Crystal record: Pd5PtSn8 (P2/m)

Pd5PtSn8 was derived from Pt3Sn4 (R-3m) by replacing 83.3% of the Pt by Pd in an ordered pattern.

VASP relaxed the cell in PBEsol, with PBE PAW potentials (Pd, Sn_d, Pt), a 450 eV cutoff, Gaussian smearing of 0.1 eV. A copy was also relaxed with the machine-learned potential MACE-MPA-0.

Computing times, on virtual CPUs of a shared Intel Xeon server
Method | k-points | One run
PBEsol (VASP) | 10×6×5 | 3.4 min on 12 CPUs
r2SCAN (VASP) | 10×6×5 | 3.4 min on 16 CPUs
MACE-MPA-0 | n/a | under 1 s on 1 CPU
One run is the wall time to compute the 14-atom cell from scratch, at fixed geometry with those k-points, plus any analysis of its bands, orbitals and charges, which differs between methods.

The density of states is a broadened average over interpolated bands, and can be 20% or more from the value at the Fermi level itself.

{"space_group": "P2/m (No. 10)", "abc_angstrom": [7.358, 4.253, 9.627], "angles": [90, 104.73, 90], "sites": [["Sn", "2m", 0.1986, 0, 0.5976], ["Sn", "2n", 0.3007, 0.5, 0.403], ["Sn", "2n", 0.1206, 0.5, 0.8622], ["Sn", "2m", 0.3794, 0, 0.137], ["Pd", "1a", 0, 0, 0], ["Pt", "1e", 0.5, 0.5, 0], ["Pd", "2m", 0.0975, 0, 0.2913], ["Pd", "2n", 0.5982, 0.5, 0.293]]}

Property | Method and value
Formation energy (eV/atom) | PBEsol gives −0.495, MACE-MPA-0 gives −0.449
Volume per atom (Å³) | PBEsol gives 20.81, MACE-MPA-0 gives 22.09
Bulk modulus (GPa) | MACE-MPA-0 gives 84
Density of states within 0.4 eV of E_F (states/eV per atom) | PBEsol gives 0.36

It has no band gap in PBEsol, and the states at the Fermi level are mainly Pd d and Sn p.

At 0 K, MACE-MPA-0 finds no imaginary vibration in a supercell of 28 atoms.